Relaxed structures: NaTlO2

In NaTlO2, every Na atom was replaced by K, Cu or Au. Each began in the structure of NaTlO2, and the atoms and the lattice relaxed within its symmetry.

NaTlO2 (R-3m), relaxed in PBE (VASP):
{"group": "R-3m", "cell": {"a": 3.415, "c": 16.733}, "sites": [["Na", "3b", 0, 0, 0.5], ["O", "6c", 0, 0, 0.2582], ["Tl", "3a", 0, 0, 0]]}

NaTlO2 (R-3m), relaxed in revPBE+D3(BJ) (Quantum ESPRESSO):
{"group": "R-3m", "cell": {"a": 3.385, "c": 16.455}, "sites": [["Na", "3b", 0, 0, 0.5], ["O", "6c", 0, 0, 0.2569], ["Tl", "3a", 0, 0, 0]]}

NaTlO2 (R-3m), relaxed in PBE+D3(BJ) (CP2K):
{"group": "R-3m", "cell": {"a": 3.409, "c": 16.562}, "sites": [["Na", "3b", 0, 0, 0.5], ["O", "6c", 0, 0, 0.2568], ["Tl", "3a", 0, 0, 0]]}

KTlO2 (R-3m), relaxed in PBE (VASP):
{"group": "R-3m", "cell": {"a": 3.506, "c": 18.537}, "sites": [["K", "3b", 0, 0, 0.5], ["O", "6c", 0, 0, 0.2678], ["Tl", "3a", 0, 0, 0]]}

KTlO2 (R-3m), relaxed in PBE+D3(BJ) (CP2K):
{"group": "R-3m", "cell": {"a": 3.497, "c": 18.33}, "sites": [["K", "3b", 0, 0, 0.5], ["O", "6c", 0, 0, 0.2666], ["Tl", "3a", 0, 0, 0]]}

CuTlO2 (R-3m), unstable to distortion according to a learned potential, relaxed in PBE (VASP) (doubtful):
{"group": "R-3m", "cell": {"a": 3.335, "c": 15.905}, "sites": [["Cu", "3b", 0, 0, 0.5], ["O", "6c", 0, 0, 0.2389], ["Tl", "3a", 0, 0, 0]]}

AuTlO2 (R-3m), unstable to distortion according to a learned potential, relaxed in PBE (VASP) (doubtful):
{"group": "R-3m", "cell": {"a": 3.411, "c": 17.873}, "sites": [["Au", "3b", 0, 0, 0.5], ["O", "6c", 0, 0, 0.2623], ["Tl", "3a", 0, 0, 0]]}

AuTlO2 (R-3m), unstable to distortion according to a learned potential, relaxed in revPBE+D3(BJ) (Quantum ESPRESSO):
{"group": "R-3m", "cell": {"a": 3.373, "c": 17.761}, "sites": [["Au", "3b", 0, 0, 0.5], ["O", "6c", 0, 0, 0.2617], ["Tl", "3a", 0, 0, 0]]}

AuTlO2 (R-3m), unstable to distortion according to a learned potential, relaxed in r2SCAN+rVV10 (VASP):
{"group": "R-3m", "cell": {"a": 3.358, "c": 17.601}, "sites": [["Au", "3b", 0, 0, 0.5], ["O", "6c", 0, 0, 0.2626], ["Tl", "3a", 0, 0, 0]]}

AuTlO2 (R-3m), unstable to distortion according to a learned potential, relaxed in PBE+D3(BJ) (CP2K):
{"group": "R-3m", "cell": {"a": 3.414, "c": 17.54}, "sites": [["Au", "3b", 0, 0, 0.5], ["O", "6c", 0, 0, 0.2595], ["Tl", "3a", 0, 0, 0]]}

CuTlO2 (R-3m), held on the lattice of NaTlO2, spin-polarized, relaxed in PBE (VASP) (doubtful):
{"group": "R-3m", "cell": {"a": 3.415, "c": 16.732}, "sites": [["Cu", "3b", 0, 0, 0.5], ["O", "6c", 0, 0, 0.2414], ["Tl", "3a", 0, 0, 0]]}
